Relaxed structures: Pb4Sn4Se3Te5

One point defect at a time was put into Pb4Sn4Se3Te5: Se-on-Te antisite (site 1 of 4); Pb vacancy (site 1 of 3). The perfect cell has 32 atoms. Its lattice was held, and the atoms relaxed.

Pb4Sn4Se3Te5 (Cm), relaxed in r2SCAN (our DFT code):
{"group": "Cm", "cell": {"a": 15.452, "b": 8.923, "c": 7.851, "beta": 109.44}, "sites": [["Pb", "2a", 0.0007, 0.5, 0.0019], ["Pb", "2a", 0.496, 0.5, 0.0132], ["Pb", "4b", 0.2542, 0.2597, 0.0121], ["Se", "2a", 0.3749, 0.5, 0.2498], ["Se", "4b", 0.3713, 0.2507, 0.7229], ["Sn", "2a", 0.2605, 0, 0.5254], ["Sn", "2a", 0.262, 0.5, 0.5132], ["Sn", "4b", 0.4929, 0.257, 0.5103], ["Te", "2a", 0.1204, 0.5, 0.7208], ["Te", "2a", 0.1247, 0, 0.7457], ["Te", "2a", 0.3749, 0, 0.2479], ["Te", "4b", 0.1246, 0.25, 0.2457]]}

Pb4Sn4Se3Te5 (Cm), relaxed in HSE06 (our DFT code):
{"group": "Cm", "cell": {"a": 15.44, "b": 8.899, "c": 7.82, "beta": 109.4}, "sites": [["Pb", "2a", 0.0039, 0, 0.9878], ["Pb", "2a", 0.4993, 0, 0.9988], ["Pb", "4b", 0.2468, 0.2406, 0.9887], ["Se", "2a", 0.1248, 0, 0.7497], ["Se", "4b", 0.1278, 0.2495, 0.2758], ["Sn", "2a", 0.2385, 0, 0.4883], ["Sn", "2a", 0.2398, 0.5, 0.4756], ["Sn", "4b", 0.008, 0.2427, 0.4899], ["Te", "2a", 0.1248, 0.5, 0.7517], ["Te", "2a", 0.3749, 0.5, 0.2534], ["Te", "2a", 0.3795, 0, 0.2791], ["Te", "4b", 0.3747, 0.2501, 0.7534]]}

Pb4Sn4Se3Te5 (Cm), relaxed in HISS (our DFT code):
{"group": "Cm", "cell": {"a": 15.352, "b": 8.866, "c": 7.879, "beta": 109.01}, "sites": [["Pb", "2a", 0.0016, 0.5, 0.0071], ["Pb", "2a", 0.4969, 0.5, 0.0169], ["Pb", "4b", 0.2555, 0.2595, 0.0172], ["Se", "2a", 0.3729, 0.5, 0.2433], ["Se", "4b", 0.3706, 0.2502, 0.718], ["Sn", "2a", 0.2613, 0, 0.5287], ["Sn", "2a", 0.2618, 0.5, 0.5143], ["Sn", "4b", 0.4943, 0.2556, 0.5153], ["Te", "2a", 0.1194, 0.5, 0.7187], ["Te", "2a", 0.1235, 0, 0.7424], ["Te", "2a", 0.3739, 0, 0.2449], ["Te", "4b", 0.1239, 0.2501, 0.2413]]}

Pb4Sn4Se3Te5 (Cm), relaxed in LDA (CP2K):
{"group": "Cm", "cell": {"a": 15.111, "b": 8.71, "c": 7.599, "beta": 109.41}, "sites": [["Pb", "2a", 0.0006, 0.5, 0.0038], ["Pb", "2a", 0.0052, 0, 0.994], ["Pb", "4b", 0.2438, 0.2398, 0.994], ["Se", "2a", 0.1259, 0, 0.7476], ["Se", "4b", 0.1289, 0.2495, 0.2668], ["Sn", "2a", 0.2377, 0, 0.4896], ["Sn", "2a", 0.2401, 0.5, 0.4767], ["Sn", "4b", 0.0052, 0.2422, 0.4949], ["Te", "2a", 0.1265, 0.5, 0.7512], ["Te", "2a", 0.3757, 0.5, 0.2483], ["Te", "2a", 0.3803, 0, 0.2751], ["Te", "4b", 0.3762, 0.2504, 0.7512]]}

A neutral Se-on-Te antisite (site 1 of 4) in Pb4Sn4Se3Te5 (Cm), 32-atom cell, relaxed in r2SCAN (our DFT code):
32
Lattice="0 -8.9228 0 5.1321 4.4614 7.3907 -10.3202 4.4614 7.4302" pbc="T T T"
Pb -0.023 -4.461 0.06
Pb -0.07 0 0.071
Sn -1.44 -2.174 3.784
Sn -5.033 0 3.82
Sn -1.44 2.174 3.784
Sn 2.695 0 3.895
Sn -5.203 -4.461 3.96
Te -0.015 -4.461 5.324
Se -3.892 -2.22 5.361
Se -3.892 2.22 5.361
Te -0.01 0 5.501
Pb -2.602 4.461 7.433
Pb 1.317 -2.313 7.485
Pb -6.413 -2.188 7.524
Pb -2.701 0 7.468
Pb -6.413 2.188 7.524
Pb 1.317 2.313 7.485
Te -1.309 -2.226 9.21
Se -5.226 0 9.165
Te -1.309 2.226 9.21
Se 2.598 4.461 9.182
Te -9.032 -2.237 9.25
Te 2.514 0 9.253
Te -9.032 2.237 9.25
Te -5.144 4.461 9.293
Sn -7.602 0 11.22
Sn -3.939 -2.095 11.272
Sn -3.939 2.095 11.272
Se -2.619 0 12.844
Se -6.436 2.214 12.775
Te -2.602 4.461 12.751
Se -6.436 6.709 12.775

A neutral Se-on-Te antisite (site 1 of 4) in Pb4Sn4Se3Te5 (Cm), 32-atom cell, relaxed in PBEsol (our DFT code):
32
Lattice="0 -8.7918 0 5.0917 4.3959 7.2321 -10.1781 4.3959 7.2284" pbc="T T T"
Te 1.26 -6.599 1.848
Te 1.26 -2.193 1.848
Se -2.514 0 1.831
Te -2.613 -4.396 1.88
Sn -1.369 -2.119 3.625
Sn -4.926 0 3.65
Sn -1.369 2.119 3.625
Sn -5.105 -4.396 3.795
Sn 2.63 0 3.759
Te -0.011 -4.396 5.242
Se -3.842 -2.193 5.33
Se -3.842 2.193 5.33
Te -0.008 0 5.457
Pb -2.558 -4.396 7.156
Pb 1.369 -2.286 7.24
Pb -6.307 -2.19 7.218
Pb -2.667 0 7.232
Pb 5.055 0 7.183
Pb -6.307 2.19 7.218
Pb 1.369 2.286 7.24
Se -5.154 0 9.012
Te -1.281 -2.196 9.069
Te -1.281 2.196 9.069
Te -5.053 4.396 9.14
Sn -3.853 -2.057 10.91
Sn -7.467 0 10.877
Sn -3.853 2.057 10.91
Te -2.555 4.396 12.488
Se -6.363 2.193 12.557
Se -6.363 6.599 12.557
Se -2.562 0 12.661
Pb -5.101 0 14.413

A neutral Se-on-Te antisite (site 1 of 4) in Pb4Sn4Se3Te5 (Cm), 32-atom cell, relaxed in HSE06 (our DFT code):
32
Lattice="0 -8.8993 0 5.1347 4.4497 7.3672 -10.3058 4.4497 7.3928" pbc="T T T"
Pb -0.021 -4.45 0.056
Pb -0.071 0 0.073
Sn -1.448 -2.165 3.762
Sn -5.032 0 3.789
Sn -1.448 2.165 3.762
Sn -5.207 -4.45 3.931
Sn 2.694 0 3.878
Te -0.008 -4.45 5.304
Se -3.875 -2.214 5.347
Se -3.875 2.214 5.347
Te 0 0 5.488
Pb 1.31 -2.304 7.446
Pb -2.693 0 7.427
Pb 1.31 2.304 7.446
Pb -2.591 4.45 7.392
Pb -6.412 -2.186 7.484
Pb -6.412 2.186 7.484
Se -5.209 0 9.134
Te -9.008 -2.231 9.219
Te -1.293 -2.221 9.179
Te 2.526 0 9.22
Te -9.008 2.231 9.219
Te -1.293 2.221 9.179
Se 2.61 4.45 9.155
Te -5.122 4.45 9.261
Sn -3.938 -2.089 11.218
Sn -7.591 0 11.163
Sn -3.938 2.089 11.218
Se -6.41 2.211 12.734
Te -2.585 4.45 12.7
Se -6.41 6.688 12.734
Se -2.594 0 12.804

A neutral Se-on-Te antisite (site 1 of 4) in Pb4Sn4Se3Te5 (Cm), 32-atom cell, relaxed in HISS (our DFT code):
32
Lattice="0 -8.8657 0 5.1133 4.4328 7.4463 -10.2383 4.4328 7.4554" pbc="T T T"
Pb -0.021 -4.433 0.09
Pb -0.076 0 0.106
Sn -1.424 -2.169 3.836
Sn -4.995 0 3.849
Sn -1.424 2.169 3.836
Sn 2.683 0 3.942
Sn -5.17 -4.433 3.994
Te -0.006 -4.433 5.341
Se -3.853 -2.207 5.358
Se -3.853 2.207 5.358
Te 0 0 5.515
Pb -2.664 0 7.537
Pb -2.571 4.433 7.512
Pb 1.322 -2.295 7.566
Pb -6.358 -2.169 7.582
Pb -6.358 2.169 7.582
Pb 1.322 2.295 7.566
Te -1.278 -2.213 9.235
Se -5.169 0 9.18
Te -1.278 2.213 9.235
Se 2.597 4.433 9.201
Te -8.952 -2.22 9.264
Te 2.521 0 9.289
Te -8.952 2.22 9.264
Te -5.094 4.433 9.32
Sn -7.543 0 11.289
Sn -3.899 -2.088 11.356
Sn -3.899 2.088 11.356
Se -6.362 2.2 12.812
Te -2.555 4.433 12.808
Se -6.362 6.666 12.812
Se -2.569 0 12.894

A neutral Se-on-Te antisite (site 1 of 4) in Pb4Sn4Se3Te5 (Cm), 32-atom cell, relaxed in LDA (CP2K):
32
Lattice="0 -8.7103 0 5.0336 4.3552 7.1651 -10.0772 4.3552 7.1721" pbc="T T T"
Te 1.234 -6.539 1.78
Te 1.234 -2.172 1.78
Sn -1.347 -2.108 3.619
Sn -1.347 2.108 3.619
Sn -4.873 0 3.653
Sn -5.041 -4.355 3.806
Sn 2.622 0 3.754
Te -0.024 -4.355 5.191
Se -3.82 -2.17 5.257
Se -3.82 2.17 5.257
Te -0.024 0 5.384
Pb -2.525 -4.355 7.146
Pb 5.021 -4.355 7.153
Pb 1.357 -2.269 7.207
Pb -6.225 -2.15 7.208
Pb -2.626 0 7.2
Pb 5.012 0 7.16
Pb -6.225 2.15 7.208
Pb 1.357 2.269 7.207
Te -1.287 -2.173 8.944
Se -5.117 0 8.89
Te -1.287 2.173 8.944
Se 2.534 4.355 8.931
Te 2.441 0 8.984
Te -5.029 4.355 9.008
Sn -7.392 0 10.82
Sn -3.801 -2.039 10.857
Sn -3.801 2.039 10.857
Se -6.321 2.166 12.425
Te -2.546 4.355 12.374
Se -6.321 6.544 12.425
Se -2.566 0 12.511

A neutral Pb vacancy (site 1 of 3) in Pb4Sn4Se3Te5 (Cm), 32-atom cell, relaxed in r2SCAN (our DFT code):
31
Lattice="0 -8.9228 0 5.1321 4.4614 7.3907 -10.3202 4.4614 7.4302" pbc="T T T"
Te -2.438 -4.461 2.019
Se -2.568 0 2.154
Sn -5.014 0 3.664
Sn -1.462 -2.112 3.755
Sn -1.462 2.112 3.755
Te 0.082 -4.461 5.538
Te -7.742 -4.461 5.604
Se -3.715 -2.197 5.56
Te 0.187 0 5.636
Se -3.715 2.197 5.56
Pb -2.634 -4.461 7.177
Pb -6.502 -2.192 7.39
Pb -2.786 0 7.398
Pb -6.502 2.192 7.39
Pb 1.369 -2.303 7.462
Pb 1.369 2.303 7.462
Te -8.974 -2.281 9.349
Te -1.196 -2.235 9.332
Te -1.196 2.235 9.332
Te -8.974 2.281 9.349
Se -5.115 0 9.377
Te -5.196 4.461 9.378
Sn -7.813 0 10.928
Sn -4.11 -2.154 11.151
Sn -0.128 0 11.154
Sn -4.11 2.154 11.151
Sn -7.712 4.461 11.163
Se -6.512 2.503 12.71
Se -6.512 6.419 12.71
Te -2.599 4.461 12.874
Pb -5.306 4.461 14.552

A neutral Pb vacancy (site 1 of 3) in Pb4Sn4Se3Te5 (Cm), 32-atom cell, relaxed in PBEsol (our DFT code):
31
Lattice="0 -8.7918 0 5.0917 4.3959 7.2321 -10.1781 4.3959 7.2284" pbc="T T T"
Te 1.272 -6.62 1.836
Te 1.272 -2.172 1.836
Te -2.501 -4.396 1.91
Se -2.535 0 1.977
Sn -1.334 -2.097 3.605
Sn -4.883 0 3.62
Sn -1.334 2.097 3.605
Sn -5.122 -4.396 3.748
Sn 2.616 0 3.732
Te 0.034 -4.396 5.326
Se -3.761 -2.186 5.368
Se -3.761 2.186 5.368
Te -7.66 -4.396 5.462
Te 0.061 0 5.498
Pb -2.57 -4.396 7.12
Pb -6.333 -2.129 7.218
Pb -2.67 0 7.239
Pb -6.333 2.129 7.218
Pb 1.429 -2.292 7.252
Pb 1.429 2.292 7.252
Te -1.242 -2.201 9.107
Se -5.087 0 9.125
Te -1.242 2.201 9.107
Te -5.1 4.396 9.102
Sn -7.659 0 10.684
Sn -3.974 -2.117 10.896
Sn -3.974 2.117 10.896
Se -6.398 2.352 12.493
Te -2.54 4.396 12.5
Se -6.398 6.44 12.493
Pb -5.144 4.396 14.314

A neutral Pb vacancy (site 1 of 3) in Pb4Sn4Se3Te5 (Cm), 32-atom cell, relaxed in HSE06 (our DFT code):
31
Lattice="0 -8.8993 0 5.1347 4.4497 7.3672 -10.3058 4.4497 7.3928" pbc="T T T"
Te -2.445 -4.45 1.997
Se -2.59 0 2.139
Sn -1.461 -2.112 3.729
Sn -4.996 0 3.658
Sn -1.461 2.112 3.729
Sn -5.238 -4.45 3.763
Te 0.065 -4.45 5.513
Se -3.72 -2.197 5.544
Se -3.72 2.197 5.544
Te -7.714 -4.45 5.589
Te 0.22 0 5.59
Pb -2.617 -4.45 7.16
Pb -6.472 -2.183 7.329
Pb -6.472 2.183 7.329
Pb 1.363 -2.295 7.431
Pb -2.765 0 7.372
Pb 1.363 2.295 7.431
Te -1.204 -2.23 9.31
Se -5.077 0 9.33
Te -1.204 2.23 9.31
Te -8.927 -2.299 9.351
Te -8.927 2.299 9.351
Te -5.214 4.45 9.37
Sn -7.769 0 10.927
Sn -4.067 -2.142 11.072
Sn -4.067 2.142 11.072
Sn -7.713 4.45 11.092
Se -6.536 2.542 12.641
Se -6.536 6.357 12.641
Te -2.595 4.45 12.829
Pb -5.307 4.45 14.464

A neutral Pb vacancy (site 1 of 3) in Pb4Sn4Se3Te5 (Cm), 32-atom cell, relaxed in HISS (our DFT code):
31
Lattice="0 -8.8657 0 5.1133 4.4328 7.4463 -10.2383 4.4328 7.4554" pbc="T T T"
Te 1.383 -6.735 2.015
Te -2.412 -4.433 2.048
Te 1.383 -2.13 2.015
Se -2.571 0 2.218
Sn -4.998 0 3.658
Sn -1.463 -2.103 3.753
Sn -1.463 2.103 3.753
Te -7.659 -4.433 5.644
Te 0.09 -4.433 5.619
Se -3.684 -2.187 5.631
Se -3.684 2.187 5.631
Te 0.24 0 5.672
Pb -2.598 -4.433 7.188
Pb -6.442 -2.195 7.362
Pb -2.749 0 7.404
Pb -6.442 2.195 7.362
Pb 1.365 -2.271 7.475
Pb 1.365 2.271 7.475
Te -1.165 -2.219 9.412
Te -1.165 2.219 9.412
Se -5.033 0 9.454
Te -5.18 4.433 9.492
Sn -7.714 0 11.019
Sn -4.043 -2.124 11.144
Sn -4.043 2.124 11.144
Sn -0.1 0 11.207
Sn -7.647 4.433 11.185
Se -6.486 2.551 12.743
Se -6.486 6.315 12.743
Te -2.564 4.433 13
Pb -5.269 4.433 14.558

A neutral Pb vacancy (site 1 of 3) in Pb4Sn4Se3Te5 (Cm), 32-atom cell, relaxed in LDA (CP2K):
31
Lattice="0 -8.7103 0 5.0336 4.3552 7.1651 -10.0772 4.3552 7.1721" pbc="T T T"
Te 1.271 -6.56 1.808
Te 1.271 -2.15 1.808
Te -2.459 -4.355 1.886
Se -2.513 0 1.975
Sn -1.366 -2.079 3.595
Sn -4.866 0 3.56
Sn -1.366 2.079 3.595
Sn -5.102 -4.355 3.699
Sn 2.599 0 3.7
Te 0.058 -4.355 5.298
Se -3.705 -2.163 5.343
Se -3.705 2.163 5.343
Te -7.571 -4.355 5.44
Te 0.085 0 5.461
Pb -2.563 -4.355 7.025
Pb 1.379 -2.265 7.194
Pb -6.289 -2.109 7.178
Pb -2.682 0 7.15
Pb -6.289 2.109 7.178
Pb 1.379 2.265 7.194
Te -1.21 -2.18 9.005
Se -5.009 0 9.04
Te -1.21 2.18 9.005
Te -5.026 4.355 9.009
Sn -7.601 0 10.573
Sn -3.947 -2.104 10.81
Sn -3.947 2.104 10.81
Se -6.319 2.337 12.391
Te -2.509 4.355 12.429
Se -6.319 6.373 12.391
Pb -5.118 4.355 14.172
